Crystal record: AuCu4Al5 (Cm)

The starting structure is that of AlCu (C2/m), with 1/5 of the Cu replaced by Au in one ordered arrangement.

The geometry is from r2SCAN (VASP, 500 eV cutoff) under symmetry constraints. Values from the machine-learned potential PET-OMat-S follow a separate relaxation.

Computing times, on virtual CPUs of a shared Intel Xeon server
Method | k-points | One run
r2SCAN (VASP) | 7×7×7 | not given
r2SCAN (GPAW) | 7×7×7 | 5.5 min on 8 CPUs
PET-OMat-S | n/a | under 1 s on 1 CPU
One run is the wall time to compute the 10-atom cell from scratch, at fixed geometry with those k-points, plus any analysis of its bands, orbitals and charges, which differs between methods.

The density of states is a broadened average over interpolated bands, and can be 20% or more from the value at the Fermi level itself.

Method | Formation energy (eV/atom) | Volume per atom (Å³) | Bulk modulus (GPa) | Density of states at E_F (states/eV per atom)
r2SCAN | −0.248 | 14.42 | n/a | 0.21
PET-OMat-S | −0.227 | 14.76 | 108 | n/a

It has no band gap in r2SCAN. The force field EAM disagrees on the volume per atom, giving 15.91 Å³.

At 0 K, PET-OMat-S finds no imaginary vibration in a supercell of 80 atoms.

data_AuCu4Al5
_symmetry_space_group_name_H-M 'Cm'
_symmetry_Int_Tables_number 8
_cell_length_a 12.159
_cell_length_b 4.113
_cell_length_c 7.048
_cell_angle_alpha 90
_cell_angle_beta 125.08
_cell_angle_gamma 90
loop_
_atom_site_label
_atom_site_fract_x
_atom_site_fract_y
_atom_site_fract_z
Al1 0.5005 0 0.4873
Al2 0.1579 0 0.4585
Al3 0.8403 0 0.5282
Al4 0.3807 0 0.0013
Al5 0.6222 0 0.0225
Cu1 0.9989 0 0.012
Cu2 0.2606 0 0.2485
Cu3 0.7467 0 0.7509
Cu4 0.8854 0 0.2186
Au1 0.1066 0 0.7721